Relaxed structures: Al3PSb2

One point defect at a time was put into Al3PSb2: Sb vacancy (site 1 of 4); Sb vacancy (site 2 of 4); O interstitial. The perfect cell has 48 atoms. Its lattice was held, and the atoms relaxed.

A neutral Sb vacancy (site 1 of 4) in Al3PSb2 (Pm), 48-atom cell, relaxed in r2SCAN:
47
Lattice="7.2754 -8.403 0.0038 7.2754 8.403 0.0038 -7.27 0 10.2579" pbc="T T T"
Al 3.724 -2.129 0.106
Al 3.724 2.129 0.106
Al 10.544 -1.63 0.173
Al 10.544 1.63 0.173
Sb 6.319 -2.005 0.744
Sb 6.319 2.005 0.744
Sb 5.925 -6.362 0.754
Sb 5.925 6.362 0.754
Sb 9.624 -4.095 0.936
Sb 2.348 0 0.944
Sb 9.624 4.095 0.936
Al 6.225 -6.288 3.424
Al 6.281 -2.09 3.421
Al 6.281 2.09 3.421
Al 6.225 6.288 3.424
Al 2.252 -4.212 3.598
Al 2.246 0 3.607
Al 9.614 0 3.572
Al 2.252 4.212 3.598
Sb 4.869 -4.168 4.291
P 1.179 -2.115 4.332
Sb -2.372 0 4.308
Sb 4.875 0 4.252
P 1.179 2.115 4.332
Sb 4.869 4.168 4.291
P 8.497 -2.078 4.36
P 8.497 2.078 4.36
Al 1.075 -2.107 6.733
Al 1.075 2.107 6.733
Al 1.083 -6.32 6.77
Al 1.083 6.32 6.77
Al 4.993 0 6.892
Al 5.005 -4.162 6.951
Al -2.251 0 6.972
Al 5.005 4.162 6.951
P 0.083 0 7.536
P 0.042 -4.222 7.576
P 7.308 0 7.582
P 0.042 4.222 7.576
Sb 3.618 -6.287 7.727
Sb 3.618 6.287 7.727
Sb 3.562 -2.057 7.773
Sb 3.562 2.057 7.773
Al 0.533 0 9.917
Al -0.031 -4.262 9.984
Al 7.266 0 9.992
Al -0.031 4.262 9.984

A neutral Sb vacancy (site 1 of 4) in Al3PSb2 (Pm), 48-atom cell, relaxed in PBEsol:
47
Lattice="7.2492 -8.3807 0.0092 7.2492 8.3807 0.0092 -7.2362 0 10.2229" pbc="T T T"
Al 3.725 -2.119 0.114
Al 3.725 2.119 0.114
Al 10.451 -1.584 0.228
Al 10.451 1.584 0.228
Sb 6.325 -1.986 0.734
Sb 6.325 1.986 0.734
Sb 5.869 -6.346 0.755
Sb 5.869 6.346 0.755
Sb 9.587 -4.087 0.938
Sb 2.328 0 0.947
Sb 9.587 4.087 0.938
Al 6.212 -6.268 3.418
Al 6.271 -2.086 3.407
Al 6.271 2.086 3.407
Al 6.212 6.268 3.418
Al 9.596 0 3.496
Al 2.243 -4.201 3.589
Al 2.239 0 3.606
Al 2.243 4.201 3.589
Sb 4.862 0 4.24
Sb 4.853 -4.152 4.284
P 1.184 -2.111 4.323
P 8.485 -2.061 4.337
Sb -2.356 0 4.293
P 1.184 2.111 4.323
P 8.485 2.061 4.337
Sb 4.853 4.152 4.284
Al 1.084 -6.311 6.739
Al 1.078 -2.105 6.719
Al 1.078 2.105 6.719
Al 1.084 6.311 6.739
Al 4.99 -4.141 6.943
Al 4.97 0 6.882
Al 4.99 4.141 6.943
Al -2.235 0 6.962
P 0.054 -4.218 7.543
P 0.098 0 7.515
P 0.054 4.218 7.543
P 7.286 0 7.558
Sb 3.606 -6.268 7.708
Sb 3.606 6.268 7.708
Sb 3.546 -2.048 7.792
Sb 3.546 2.048 7.792
Al -0.03 -4.264 9.946
Al 0.609 0 9.885
Al -0.03 4.264 9.946
Al 7.232 0 9.964

A neutral Sb vacancy (site 2 of 4) in Al3PSb2 (Pm), 48-atom cell, relaxed in r2SCAN:
47
Lattice="7.2754 -8.403 0.0038 7.2754 8.403 0.0038 -7.27 0 10.2579" pbc="T T T"
Al 3.62 -2.055 0.036
Al 3.62 2.055 0.036
Al 10.932 -2.133 0.122
Al 10.932 2.133 0.122
Sb 6.133 -2.118 0.756
Sb 6.133 2.118 0.756
Sb 6.146 -6.359 0.879
Sb 6.146 6.359 0.879
Sb 9.626 -4.235 0.957
Sb 2.317 0 0.98
Sb 9.645 0 0.973
Sb 9.626 4.235 0.957
Al 6.153 -2.248 3.427
Al 6.153 2.248 3.427
Al 8.998 0 3.509
Al 2.274 -4.196 3.621
Al -0.967 -1.471 3.561
Al -0.967 1.471 3.561
Al 2.274 4.196 3.621
Al 2.288 0 3.663
Sb 4.91 -4.522 4.246
Sb 4.91 4.522 4.246
Sb 4.9 0 4.258
P 1.228 -2.074 4.411
P 8.372 -2.145 4.378
P 1.228 2.074 4.411
P 8.372 2.145 4.378
Al -2.192 0 6.653
Al 1.074 -6.301 6.783
Al 1.124 -2.103 6.799
Al 1.124 2.103 6.799
Al 1.074 6.301 6.783
Al 5.03 -4.226 6.882
Al 5.024 0 6.907
Al 5.03 4.226 6.882
P 0.057 0 7.547
Sb 3.638 -6.357 7.628
P 0.055 -4.209 7.596
P 7.331 0 7.562
P 0.055 4.209 7.596
Sb 3.638 6.357 7.628
Sb 3.65 -2.115 7.728
Sb 3.65 2.115 7.728
Al 0.015 -4.25 10.004
Al 0.01 0 9.96
Al 7.282 0 9.951
Al 0.015 4.25 10.004

A neutral Sb vacancy (site 2 of 4) in Al3PSb2 (Pm), 48-atom cell, relaxed in PBEsol:
47
Lattice="7.2492 -8.3807 0.0092 7.2492 8.3807 0.0092 -7.2362 0 10.2229" pbc="T T T"
Al 3.606 -2.033 0.025
Al 3.606 2.033 0.025
Al 10.896 -2.135 0.148
Al 10.896 2.135 0.148
Sb 6.114 -2.111 0.752
Sb 6.114 2.111 0.752
Sb 6.126 -6.347 0.92
Sb 6.126 6.347 0.92
Sb 9.588 -4.238 0.961
Sb 2.288 0 0.99
Sb 9.597 0 0.963
Sb 9.588 4.238 0.961
Al 6.133 -2.248 3.417
Al 6.133 2.248 3.417
Al 8.895 0 3.481
Al 2.27 -4.183 3.616
Al -0.963 -1.461 3.594
Al -0.963 1.461 3.594
Al 2.27 4.183 3.616
Al 2.27 0 3.667
Sb 4.9 -4.522 4.233
Sb 4.887 0 4.242
Sb 4.9 4.522 4.233
P 1.232 -2.076 4.412
P 8.341 -2.15 4.371
P 1.232 2.076 4.412
P 8.341 2.15 4.371
Al -2.151 0 6.529
Al 1.082 -6.284 6.765
Al 1.133 -2.102 6.794
Al 1.133 2.102 6.794
Al 1.082 6.284 6.765
Al 5.021 -4.214 6.868
Al 5.016 0 6.888
Al 5.021 4.214 6.868
P 0.065 0 7.501
P 7.318 0 7.54
P 0.069 -4.203 7.575
Sb -3.603 -2.019 7.575
Sb -3.603 2.019 7.575
P 0.069 4.203 7.575
Sb 3.65 -2.11 7.722
Sb 3.65 2.11 7.722
Al 0.012 0 9.905
Al 7.247 0 9.925
Al 0.016 -4.249 9.976
Al 0.016 4.249 9.976

A neutral O interstitial in Al3PSb2 (Pm), 48-atom cell, relaxed in r2SCAN:
49
Lattice="7.2754 -8.403 0.0038 7.2754 8.403 0.0038 -7.27 0 10.2579" pbc="T T T"
Al 3.619 -2.068 0.047
Al 10.921 2.159 0.045
Al 10.894 -2.071 0.12
Al 3.601 2.127 0.107
Sb 6.158 -6.282 0.752
Sb 6.136 -2.099 0.755
Sb 6.115 2.083 0.804
Sb 6.146 6.318 0.759
Sb 9.634 0.076 0.908
Sb 9.608 -4.17 1
Sb 2.336 0.014 0.969
Sb 9.629 4.238 0.965
Al 6.32 -6.258 3.414
Al 6.135 -2.155 3.42
Al 6.245 6.344 3.419
Al 9.692 0.35 3.53
Al 6.234 2.129 3.452
Al 2.231 -4.125 3.62
Al 2.265 -0.017 3.627
Al 2.238 4.083 3.659
O 9.124 -1.106 4.236
Sb -2.309 0.093 4.246
Sb 4.831 -4.243 4.301
Sb 4.883 0.006 4.289
Sb 4.861 4.245 4.26
P 1.177 -2.069 4.379
P 1.213 2.044 4.399
P 8.45 2.24 4.368
P 8.248 -2.414 4.522
Al 1.079 -6.303 6.76
Al 1.074 -2.106 6.777
Al 1.071 2.058 6.798
Al 4.982 -4.221 6.942
Al -2.281 0.01 6.883
Al 5.009 -0.014 6.926
Al 5.014 4.217 6.892
Al 0.988 6.178 6.892
P 0.045 -4.204 7.563
P 0.023 -0.024 7.582
P 7.321 -0.02 7.56
Sb 3.584 -6.317 7.729
Sb 3.596 -2.106 7.733
Sb 3.619 2.114 7.675
P -0.006 4.104 7.654
Sb 3.577 6.305 7.665
Al 0.044 -4.188 9.954
Al 0.024 0.012 9.974
Al 7.311 0.013 9.954
Al 0.013 4.172 10.031

A neutral O interstitial in Al3PSb2 (Pm), 48-atom cell, relaxed in PBEsol:
49
Lattice="7.2492 -8.3807 0.0092 7.2492 8.3807 0.0092 -7.2362 0 10.2229" pbc="T T T"
Al 3.599 -2.058 0.046
Al 10.852 -2.065 0.139
Al 3.582 2.127 0.117
Al 10.879 2.156 0.06
Sb 6.14 -6.268 0.75
Sb 6.112 -2.098 0.745
Sb 6.092 2.07 0.808
Sb 6.13 6.3 0.756
Sb 9.585 0.076 0.916
Sb 9.561 -4.156 1.015
Sb 2.318 0.016 0.974
Sb 9.59 4.23 0.977
Al 6.318 -6.229 3.401
Al 6.124 -2.135 3.401
Al 6.214 2.13 3.448
Al 6.233 6.334 3.407
Al 9.664 0.355 3.53
Al 2.231 -4.11 3.617
Al 2.26 -0.021 3.623
Al 2.229 4.069 3.66
Sb -2.289 0.106 4.222
Sb 4.846 4.244 4.245
Sb 4.828 -4.226 4.29
O 9.151 -1.12 4.265
Sb 4.868 0.012 4.281
P 1.179 -2.064 4.37
P 1.221 2.032 4.393
P 8.423 2.239 4.364
P 8.222 -2.408 4.52
Al 1.077 -6.29 6.742
Al 1.072 -2.104 6.759
Al 1.068 2.047 6.782
Al 4.967 -4.211 6.929
Al -2.272 0.009 6.855
Al 4.992 -0.019 6.915
Al 4.999 4.205 6.874
Al 0.978 6.159 6.879
P 0.052 -4.197 7.53
P 0.026 -0.029 7.549
P 7.303 -0.021 7.533
P -0.001 4.083 7.631
Sb 3.56 6.287 7.64
Sb 3.571 -6.302 7.714
Sb 3.582 -2.104 7.721
Sb 3.607 2.108 7.658
Al 0.052 -4.181 9.912
Al 0.025 0.009 9.932
Al 7.294 0.011 9.918
Al 0.019 4.153 10.001
